Crystal record: Mg2CoRhSi (Pmc21)

Mg2CoRhSi was derived from Mg2Co2Ge (P4/mbm) by replacing Ge by Si, then replacing 50% of the Co by Rh in an ordered pattern.

r2SCAN: meta-GGA DFT (our DFT code), gave the structure
HSE06: hybrid DFT (our DFT code), at the r2SCAN geometry
PBEsol: plane-wave DFT (our DFT code), relaxed for itself
MACE-MPA-0: machine-learned potential, relaxed for itself

Computing times, on virtual CPUs of a shared AMD EPYC server
Method | k-points | One run
r2SCAN (our DFT code) | 6×6×8 | 2.1 min on 1 CPU
r2SCAN (VASP) | 6×6×8 | not given
PBEsol (our DFT code) | 6×6×8 | 82 s on 1 CPU
OFR2 (VASP) | 6×6×8 | not given
r2SCAN (our DFT code, second run) | 6×6×8 | 77 s on 1 CPU
HSE06 (our DFT code) | 6×6×8 | 1.8 min on 8 CPUs
MACE-MPA-0 | n/a | under 1 s on 1 CPU
One run is the wall time to compute the 10-atom cell from scratch, at fixed geometry with those k-points, plus any analysis of its bands, orbitals and charges, which differs between methods.

The properties listed below are for a state with no moment on Co. HSE06 tends to make a metal's bands too wide and its moments too large, so a GGA is often nearer to measurement. The density of states is a broadened average over interpolated bands, and can be 20% or more from the value at the Fermi level itself.

The crystal is orthorhombic, Pmc21 (No. 26), with a = 4.264 Å, b = 5.940 Å, c = 5.908 Å. Its sites are Mg 2a (0, 0.088, 0.829), 2a (0, 0.422, 0.167); Rh 2b (1/2, 0.109, 0.144); Co 2b (1/2, 0.598, 0.353); Si 2b (1/2, 0.740, 0.007).

Property | Method and value
Formation energy (eV/atom) | r2SCAN gives −0.401, PBEsol gives −0.445, MACE-MPA-0 gives −0.428
Volume per atom (Å³) | r2SCAN gives 14.96, PBEsol gives 14.87, MACE-MPA-0 gives 15.13
Bulk modulus (GPa) | MACE-MPA-0 gives 105
Density of states within 0.4 eV of E_F (states/eV per atom) | r2SCAN gives 0.47, HSE06 gives 0.33, PBEsol gives 0.50

It has no band gap in r2SCAN. It has none in HSE06 either.

At 0 K, MACE-MPA-0 finds no imaginary vibration in a supercell of 80 atoms.